Relaxed structures: TiMoCo4

In TiMoCo4, every Ti atom was replaced by Zr, Nb, Hf or Ta. Each began in the structure of TiMoCo4, and the atoms and the lattice relaxed within its symmetry.

TiMoCo4 (F-43m), unstable to distortion according to a learned potential, relaxed in PBEsol (GPAW):
{"group": "F-43m", "cell": {"a": 6.55}, "sites": [["Co", "16e", 0.1255, 0.1255, 0.6255], ["Mo", "4c", 0.25, 0.25, 0.25], ["Ti", "4a", 0, 0, 0]]}

TiMoCo4 (F-43m), unstable to distortion according to a learned potential, relaxed in r2SCAN (GPAW):
{"group": "F-43m", "cell": {"a": 6.579}, "sites": [["Co", "16e", 0.1254, 0.1254, 0.6254], ["Mo", "4c", 0.25, 0.25, 0.25], ["Ti", "4a", 0, 0, 0]]}

ZrMoCo4 (F-43m), relaxed in PBEsol (GPAW):
{"group": "F-43m", "cell": {"a": 6.679}, "sites": [["Co", "16e", 0.125, 0.125, 0.625], ["Mo", "4c", 0.25, 0.25, 0.25], ["Zr", "4a", 0, 0, 0]]}

TaMoCo4 (F-43m), relaxed in r2SCAN (GPAW):
{"group": "F-43m", "cell": {"a": 6.625}, "sites": [["Co", "16e", 0.1247, 0.1247, 0.6247], ["Mo", "4c", 0.25, 0.25, 0.25], ["Ta", "4a", 0, 0, 0]]}

HfMoCo4 (F-43m), held on the lattice of TiMoCo4, relaxed in PBEsol (GPAW):
{"group": "F-43m", "cell": {"a": 6.55}, "sites": [["Co", "16e", 0.1252, 0.1252, 0.6252], ["Hf", "4a", 0, 0, 0], ["Mo", "4c", 0.25, 0.25, 0.25]]}
